Computed properties of Y2AuAg (Amm2)

Y2AuAg was built from Y2PtAg (Amm2) by replacing Pt by Au.

We optimised the atoms and lattice with plane-wave r2SCAN in our DFT code, keeping the symmetry. For comparison we relaxed it with the hybrid HSE06 (our DFT code), PBEsol (our DFT code) and the machine-learned potential PET-OMat-S.

Computing times, on virtual CPUs of a shared AMD EPYC server
Method | k-points | One run
r2SCAN (our DFT code) | 8×11×11 | 86 s on 1 CPU
r2SCAN (VASP) | 8×11×11 | not given
PBEsol (our DFT code) | 8×11×11 | 78 s on 1 CPU
r2SCAN (our DFT code, second run) | 8×11×11 | 48 s on 1 CPU
HSEsol (our DFT code) | 7×9×9 | 56 s on 6 CPUs
HSE06 (our DFT code) | 7×9×9 | 52 s on 6 CPUs
PET-OMat-S | n/a | under 1 s on 1 CPU
One run is the wall time to compute the 4-atom cell from scratch, at fixed geometry with those k-points, plus any analysis of its bands, orbitals and charges, which differs between methods.

The Fermi velocity is from interpolated bands, which at times puts it 10 to 20% too low. HSE06 tends to make a metal's bands too wide and its moments too large, so a GGA is often nearer to measurement. The density of states is a broadened average over interpolated bands, and can be 20% or more from the value at the Fermi level itself.

The crystal is orthorhombic (Amm2). Its primitive cell in JSON:
{"lattice_angstrom": [[4.7077, 0.0, 0.0], [0.0, 1.8768, 5.473], [0.0, -1.8768, 5.473]], "species": ["Y", "Y", "Ag", "Au"], "fractional": [[0.0, 0.9995, 0.9995], [0.5, 0.722, 0.722], [0.5, 0.4438, 0.4438], [0.0, 0.2771, 0.2771]]}

Property | r2SCAN | HSE06 | PBEsol | PET-OMat-S
Formation energy (eV/atom) | −0.649 | −0.619 | −0.615 | −0.627
Volume per atom (Å³) | 24.18 | 24.41 | 23.36 | 24.38
Density of states at E_F (states/eV per atom) | 0.77 | 0.63 | 0.79 | n/a
Highest phonon at Γ (cm⁻¹) | 155 | 155 | 159 | 150
Mean Fermi velocity (10⁵ m/s) | 3.6 | 4.1 | 3.4 | n/a

It has no band gap in r2SCAN. It has none in HSEsol or HSE06 either.

At 0 K, r2SCAN finds no imaginary vibration at the zone centre, though PBEsol finds almost no stiffness against one strain.